Relaxed structures: Sc3TiN4

One point defect at a time was put into Sc3TiN4: N vacancy (next to 6 Sc); Sc-on-Ti antisite; Ti-on-Sc antisite. The perfect cell has 32 atoms. Its lattice was held, and the atoms relaxed.

A neutral N vacancy (next to 6 Sc) in Sc3TiN4 (Pm-3m), 32-atom cell, relaxed in PBE (VASP):
{"group": "Im-3m", "cell": {"a": 8.886}, "sites": [["N", "6b", 0, 0, 0.5], ["N", "24h", 0, 0.2489, 0.2489], ["Sc", "12d", 0, 0.25, 0.5], ["Sc", "12e", 0, 0, 0.2572], ["Ti", "8c", 0.25, 0.25, 0.25]]}

A neutral Sc-on-Ti antisite in Sc3TiN4 (Pm-3m), 32-atom cell, relaxed in PBE (VASP):
{"group": "Im-3m", "cell": {"a": 8.886}, "sites": [["N", "8c", 0.25, 0.25, 0.25], ["N", "12d", 0, 0.25, 0.5], ["N", "12e", 0, 0, 0.257], ["Sc", "2a", 0, 0, 0], ["Sc", "24h", 0, 0.2507, 0.2507], ["Ti", "6b", 0, 0, 0.5]]}

A neutral Ti-on-Sc antisite in Sc3TiN4 (Pm-3m), 32-atom cell, relaxed in PBE (VASP):
{"group": "I4/mmm", "cell": {"a": 8.886, "c": 8.886}, "sites": [["N", "4d", 0, 0.5, 0.25], ["N", "4e", 0, 0, 0.2423], ["N", "8f", 0.25, 0.25, 0.25], ["N", "8i", 0, 0.2444, 0], ["N", "8j", 0, 0.2496, 0.5], ["Sc", "2b", 0, 0, 0.5], ["Sc", "4c", 0, 0.5, 0], ["Sc", "16n", 0, 0.2499, 0.2503], ["Ti", "2a", 0, 0, 0], ["Ti", "8h", 0.2475, 0.2475, 0]]}
